Relaxed structures: NdBi2O4I

In NdBi2O4I, one Nd atom in 4 was replaced by La, Ce or Dy. All runs used one cell of 32 atoms, in which the atoms and the lattice relaxed.

NdBi2O4I (P4/mmm), spin-polarized, relaxed in HSE06:
{"group": "P4/mmm", "cell": {"a": 3.953, "c": 9.734}, "sites": [["Bi", "2h", 0.5, 0.5, 0.2575], ["I", "1b", 0, 0, 0.5], ["Nd", "1a", 0, 0, 0], ["O", "4i", 0, 0.5, 0.1488]]}

La substituting for Nd in NdBi2O4I (P4/mmm), 1 in 4, spin-polarized, relaxed in PBEsol:
{"group": "I4/mmm", "cell": {"a": 7.911, "c": 19.054}, "sites": [["Bi", "16m", 0.2487, 0.2487, 0.3681], ["I", "4d", 0, 0.5, 0.25], ["I", "4e", 0, 0, 0.2499], ["La", "2a", 0, 0, 0], ["Nd", "2b", 0, 0, 0.5], ["Nd", "4c", 0, 0.5, 0], ["O", "16n", 0, 0.2489, 0.4254], ["O", "16n", 0, 0.2541, 0.0763]]}

La substituting for Nd in NdBi2O4I (P4/mmm), 1 in 4, spin-polarized, relaxed in HSE06:
{"group": "I4/mmm", "cell": {"a": 7.926, "c": 19.497}, "sites": [["Bi", "16m", 0.2488, 0.2488, 0.371], ["I", "4d", 0, 0.5, 0.25], ["I", "4e", 0, 0, 0.2502], ["La", "2a", 0, 0, 0], ["Nd", "2b", 0, 0, 0.5], ["Nd", "4c", 0, 0.5, 0], ["O", "16n", 0, 0.2492, 0.4257], ["O", "16n", 0, 0.2533, 0.0757]]}

Ce substituting for Nd in NdBi2O4I (P4/mmm), 1 in 4, spin-polarized, relaxed in PBEsol:
{"group": "I4/mmm", "cell": {"a": 7.912, "c": 18.914}, "sites": [["Bi", "16m", 0.2494, 0.2494, 0.3679], ["Ce", "2a", 0, 0, 0], ["I", "4d", 0, 0.5, 0.25], ["I", "4e", 0, 0, 0.2506], ["Nd", "2b", 0, 0, 0.5], ["Nd", "4c", 0, 0.5, 0], ["O", "16n", 0, 0.2477, 0.0745], ["O", "16n", 0, 0.2507, 0.4245]]}
